Relaxed structures: LaCo5

Hydrostatic pressure was applied to LaCo5. The atoms and the lattice relaxed at each pressure.

LaCo5 (P6/mmm), at 3 GPa, spin-polarized, relaxed in PBEsol (VASP):
{"group": "P6/mmm", "cell": {"a": 4.887, "c": 3.913}, "sites": [["Co", "2c", "1/3", "2/3", 0], ["Co", "3g", 0, 0.5, 0.5], ["La", "1a", 0, 0, 0]]}

LaCo5 (P6/mmm), at 6 GPa, spin-polarized, relaxed in PBEsol (VASP):
{"group": "P6/mmm", "cell": {"a": 4.85, "c": 3.901}, "sites": [["Co", "2c", "1/3", "2/3", 0], ["Co", "3g", 0, 0.5, 0.5], ["La", "1a", 0, 0, 0]]}

LaCo5 (P6/mmm), at 9 GPa, spin-polarized, relaxed in PBEsol (VASP):
{"group": "P6/mmm", "cell": {"a": 4.816, "c": 3.89}, "sites": [["Co", "2c", "1/3", "2/3", 0], ["Co", "3g", 0, 0.5, 0.5], ["La", "1a", 0, 0, 0]]}

LaCo5 (P6/mmm), at 12 GPa, spin-polarized, relaxed in PBEsol (VASP):
{"group": "P6/mmm", "cell": {"a": 4.784, "c": 3.88}, "sites": [["Co", "2c", "1/3", "2/3", 0], ["Co", "3g", 0, 0.5, 0.5], ["La", "1a", 0, 0, 0]]}

LaCo5 (P6/mmm), at 12 GPa, spin-polarized, relaxed in PBE (our DFT code):
{"group": "P6/mmm", "cell": {"a": 4.88, "c": 3.918}, "sites": [["Co", "2c", "1/3", "2/3", 0], ["Co", "3g", 0, 0.5, 0.5], ["La", "1a", 0, 0, 0]]}

LaCo5 (P6/mmm), at 12 GPa, spin-polarized, relaxed in r2SCAN (our DFT code):
{"group": "P6/mmm", "cell": {"a": 4.935, "c": 3.833}, "sites": [["Co", "2c", "1/3", "2/3", 0], ["Co", "3g", 0, 0.5, 0.5], ["La", "1a", 0, 0, 0]]}
